Crystal record: Fe5PbAl4 (P4/mmm)

This crystal was built from Fe5GaAl4 (P4/mmm) by replacing Ga by Pb.

The geometry is from PBEsol (VASP, 450 eV cutoff) under symmetry constraints. Values from the machine-learned potential SevenNet-l3i5 follow a separate relaxation.

Computing times, on virtual CPUs of a shared Intel Xeon server
Method | k-points | One run
PBEsol (VASP) | 12×12×2 | not given
OFR2 (VASP) | 12×12×2 | not given
SevenNet-l3i5 | n/a | 1.3 s on 1 CPU
PBEsol+DMFT (w2dynamics) | 12×12×2 | 20 min on 8 CPUs
One run is the wall time to compute the 10-atom cell from scratch, at fixed geometry with those k-points, plus any analysis of its bands, orbitals and charges, which differs between methods. DMFT's k-points and times are for primitive cells, which can have fewer atoms, and one run covers its bands and all the iterations of its loop.

A machine-learned potential finds that this structure, once disturbed, distorts and gains at least 50 meV per atom. The anisotropy is the energy with the spins across an axis, as a mean over such directions, less that with them along it. Here that axis is the crystal's main axis of symmetry. It is the spin-orbit part alone, with no dipolar or shape energy, for a perfectly ordered crystal at 0 K, from the magnetic force theorem on a finer k-mesh than the one listed (in the first method, 22×22×4). In tests on 17 metals, PBEsol gave the measured sign for 16, but came within a factor of two for only 10. The spins were started parallel, and another order may lie lower.

The crystal is tetragonal (P4/mmm). Its primitive cell in extended XYZ format, in Å:
10
Lattice="2.9052 0 0 0 2.9052 0 0 0 15.3955" pbc="T T T"
Al 1.453 1.453 1.403
Al 1.453 1.453 13.992
Al 1.453 1.453 4.129
Al 1.453 1.453 11.266
Fe 0 0 0
Fe 0 0 2.804
Fe 0 0 12.592
Fe 0 0 5.626
Fe 0 0 9.77
Pb 1.453 1.453 7.698

At 0 K, SevenNet-l3i5 finds it unstable against strain.

Method | Formation energy (eV/atom) | Spin moment per atom (μB) | Volume per atom (Å³) | Magnetocrystalline anisotropy (positive for an easy axis), in meV/atom
PBEsol | −0.089 | 0.60 | 12.99 | −0.081
SevenNet-l3i5 | −0.184 | n/a | 13.15 | n/a

It has no band gap in PBEsol, and the states at the Fermi level are mainly Fe d. With levels on about a quarter more k-points along each axis than its usual fine mesh, PBEsol gives a magnetocrystalline anisotropy (positive for an easy axis) of −0.119 meV/atom. LDA in the program GPAW has no result, as it didn't converge within the allowed steps. r2SCAN in the program VASP has no result, as its relaxation didn't settle in 14 steps. Dynamical mean-field theory (PBEsol+DMFT in w2dynamics; U = 6.6 eV and J = 0.82 eV on Fe d) describes the paramagnet at 600 K. Such results depend on U and J. The paramagnet is a metal whose quasiparticles are damped, so its mass enhancement is rough. It has a mass enhancement of 2.5 and unscreened d moments of up to 1.5 μB.